Relaxed structures: La2FeAlO6

In La2FeAlO6 at 5 GPa, every Fe atom was replaced by Sc or Mn. Each began in the structure of La2FeAlO6, and the atoms and the lattice relaxed at 5 GPa within its symmetry.

La2MnAlO6 (P4/mmm), at 5 GPa, spin-polarized, relaxed in PBE (VASP):
{"group": "P4/mmm", "cell": {"a": 3.832, "c": 7.605}, "sites": [["Al", "1b", 0, 0, 0.5], ["La", "2h", 0.5, 0.5, 0.2502], ["Mn", "1a", 0, 0, 0], ["O", "2e", 0, 0.5, 0.5], ["O", "2f", 0, 0.5, 0], ["O", "2g", 0, 0, 0.2555]]}
